SiTiN2 (R-3m)

SiTiN2 was derived from SnTiN2 (R-3m; itself made from TiN by substitution) by replacing Sn by Ge, then replacing Ge by Si.

Method
The geometry is from PBE (VASP, 520 eV cutoff) under symmetry constraints. Values from the machine-learned potential SevenNet-l3i5 follow a separate relaxation.

Computing times, on virtual CPUs of a shared server
Method | k-points | One run
PBE (VASP) | 13×13×13 | 81 s on 1 CPU
SevenNet-l3i5 | n/a | under 1 s on 1 CPU
One run is the wall time to compute the 4-atom cell from scratch, at fixed geometry with those k-points, plus any analysis of its bands, orbitals and charges, which differs between methods.

The density of states is a broadened average over interpolated bands, and can be 20% or more from the value at the Fermi level itself.

Structure
{"space_group": "R-3m (No. 166, hexagonal axes)", "abc_angstrom": [2.779, 2.779, 15.559], "angles": [90, 90, 120], "sites": [["N", "6c", 0, 0, 0.2671], ["Ti", "3b", 0, 0, 0.5], ["Si", "3a", 0, 0, 0]]}

Properties
Property | Method and value
Formation energy (eV/atom) | PBE gives −0.930, SevenNet-l3i5 gives −1.059
Volume per atom (Å³) | PBE gives 8.67, SevenNet-l3i5 gives 8.16
Bulk modulus (GPa) | SevenNet-l3i5 gives 314
Density of states at E_F (states/eV per atom) | PBE gives 0.15

It has no band gap in PBE, and the states at the Fermi level are mainly Ti d.

Stability
At 0 K, SevenNet-l3i5 finds no imaginary vibration at the zone centre.